Relaxed structures: Ta3S4

Films of Ta3S4 with (0001) faces were cut to different thicknesses. Each has the bulk's composition, and bare surfaces. The in-plane lattice was held at the bulk's, and all atoms relaxed.

The (0001) surface of Ta3S4 (P63/m), 5.0 Å film, relaxed in r2SCAN (VASP):
21
Lattice="9.6549 0 0 -4.8275 8.3614 0 0 0 16.3032" pbc="T T F"
S -1.462 3.332 6.134
S 2.673 5.429 6.134
S -1.211 7.962 6.134
S 4.827 2.787 6.518
Ta 0.831 3.901 6.82
Ta -1.865 5.692 6.82
Ta 1.034 7.13 6.82
S 6.787 0.573 8.152
Ta 4.344 0.975 8.152
S 1.93 2.197 8.152
Ta 6.638 3.275 8.152
Ta 3.499 4.112 8.152
S 0 5.574 8.152
S 5.765 5.592 8.152
Ta 0.831 3.901 9.484
Ta -1.865 5.692 9.484
Ta 1.034 7.13 9.484
S 4.827 2.787 9.785
S -1.462 3.332 10.169
S 2.673 5.429 10.169
S -1.211 7.962 10.169

The (0001) surface of Ta3S4 (P63/m), 5.0 Å film, relaxed in PBEsol (Quantum ESPRESSO):
21
Lattice="9.538 0 0 -4.769 8.2602 0 0 0 16.3032" pbc="T T F"
S -1.466 3.286 6.131
S 2.656 5.347 6.131
S -1.19 7.887 6.131
S 4.769 2.753 6.51
Ta 0.803 3.854 6.812
Ta -1.833 5.638 6.812
Ta 1.03 7.029 6.812
S 6.7 0.573 8.152
Ta 4.275 0.98 8.152
S 1.915 2.171 8.152
Ta 6.552 3.212 8.152
Ta 3.48 4.068 8.152
S 0 5.507 8.152
S 5.692 5.516 8.152
Ta 0.803 3.854 9.492
Ta -1.833 5.638 9.492
Ta 1.03 7.029 9.492
S 4.769 2.753 9.793
S -1.466 3.286 10.172
S 2.656 5.347 10.172
S -1.19 7.887 10.172

The (0001) surface of Ta3S4 (P63/m), 6.6 Å film, relaxed in r2SCAN (VASP):
28
Lattice="9.6549 0 0 -4.8275 8.3614 0 0 0 17.9547" pbc="T T F"
S -1.254 3.18 6.243
S 2.7 5.685 6.243
S -1.446 7.857 6.243
S 4.827 2.787 6.41
Ta 0.934 4.16 6.848
Ta -1.692 5.473 6.848
Ta 0.758 7.09 6.848
S 6.608 0.503 8.129
Ta 4.164 0.999 8.107
S 1.959 2.387 8.129
Ta 6.708 3.106 8.107
Ta 3.611 4.256 8.107
S 5.915 5.471 8.129
S 0 5.574 8.371
S 4.827 2.787 9.584
S -1.088 2.89 9.826
Ta 1.216 4.105 9.847
Ta -1.88 5.255 9.847
S 2.868 5.974 9.826
Ta 0.664 7.362 9.847
S -1.781 7.858 9.826
Ta 4.069 1.271 11.107
Ta 6.519 2.889 11.107
Ta 3.894 4.202 11.107
S 0 5.574 11.545
S 6.274 0.504 11.711
S 2.127 2.676 11.711
S 6.082 5.181 11.711

The (0001) surface of Ta3S4 (P63/m), 6.6 Å film, relaxed in PBEsol (Quantum ESPRESSO):
28
Lattice="9.538 0 0 -4.769 8.2602 0 0 0 17.9547" pbc="T T F"
S -1.252 3.126 6.251
S 2.688 5.614 6.251
S -1.436 7.781 6.251
S 4.769 2.753 6.407
Ta 0.921 4.086 6.844
Ta -1.691 5.419 6.844
Ta 0.769 7.015 6.844
Ta 4.099 1.005 8.101
Ta 6.618 3.047 8.101
Ta 3.59 4.208 8.101
S 6.529 0.5 8.154
S 1.937 2.356 8.154
S 5.84 5.405 8.154
S 0 5.507 8.356
S 4.769 2.753 9.599
S -1.071 2.855 9.801
S 2.832 5.905 9.801
S -1.76 7.76 9.801
Ta 1.179 4.053 9.854
Ta -1.849 5.213 9.854
Ta 0.67 7.255 9.854
Ta 4 1.245 11.111
Ta 6.46 2.841 11.111
Ta 3.848 4.174 11.111
S 0 5.507 11.548
S 6.205 0.479 11.703
S 2.081 2.647 11.703
S 6.021 5.135 11.703

The (0001) surface of Ta3S4 (P63/m), 8.3 Å film, relaxed in r2SCAN (VASP):
35
Lattice="9.6549 0 0 -4.8275 8.3614 0 0 0 19.6063" pbc="T T F"
S -1.313 3.183 6.27
S 2.728 5.633 6.27
S -1.414 7.907 6.27
S 4.827 2.787 6.4
Ta 0.91 4.145 6.755
Ta -1.693 5.501 6.755
Ta 0.783 7.077 6.755
S 6.651 0.522 8.064
Ta 4.232 1.058 8.143
S 1.954 2.341 8.064
Ta 6.623 3.136 8.143
Ta 3.628 4.168 8.143
S 5.878 5.499 8.064
S 0 5.574 8.311
S 4.827 2.787 9.803
S -1.19 2.969 9.803
Ta 1.22 3.961 9.803
Ta -2.007 5.324 9.803
S 2.851 5.847 9.803
Ta 0.787 7.437 9.803
S -1.661 7.907 9.803
S 0 5.574 11.295
S 6.651 0.522 11.543
Ta 4.232 1.058 11.463
S 1.954 2.341 11.543
Ta 6.623 3.136 11.463
Ta 3.628 4.168 11.463
S 5.878 5.499 11.543
Ta 0.91 4.145 12.852
Ta -1.693 5.501 12.852
Ta 0.783 7.077 12.852
S 4.827 2.787 13.206
S -1.313 3.183 13.337
S 2.728 5.633 13.337
S -1.414 7.907 13.337

The (0001) surface of Ta3S4 (P63/m), 8.3 Å film, relaxed in PBEsol (Quantum ESPRESSO):
35
Lattice="9.538 0 0 -4.769 8.2602 0 0 0 19.6063" pbc="T T F"
S -1.291 3.114 6.309
S 2.718 5.585 6.309
S -1.427 7.821 6.309
S 4.769 2.753 6.404
Ta 0.913 4.08 6.763
Ta -1.692 5.43 6.763
Ta 0.779 7.011 6.763
S 6.574 0.518 8.091
Ta 4.167 1.053 8.15
S 1.931 2.308 8.091
Ta 6.542 3.082 8.15
Ta 3.598 4.125 8.15
S 5.803 5.434 8.091
S 0 5.507 8.305
S 4.769 2.753 9.803
S -1.169 2.928 9.803
Ta 1.175 3.92 9.803
Ta -1.961 5.283 9.803
S 2.818 5.784 9.803
Ta 0.787 7.317 9.803
S -1.649 7.809 9.803
S 0 5.507 11.301
S 6.574 0.518 11.515
Ta 4.167 1.053 11.457
S 1.931 2.308 11.515
Ta 6.542 3.082 11.457
Ta 3.598 4.125 11.457
S 5.803 5.434 11.515
Ta 0.913 4.08 12.844
Ta -1.692 5.43 12.844
Ta 0.779 7.011 12.844
S 4.769 2.753 13.202
S -1.291 3.114 13.297
S 2.718 5.585 13.297
S -1.427 7.821 13.297
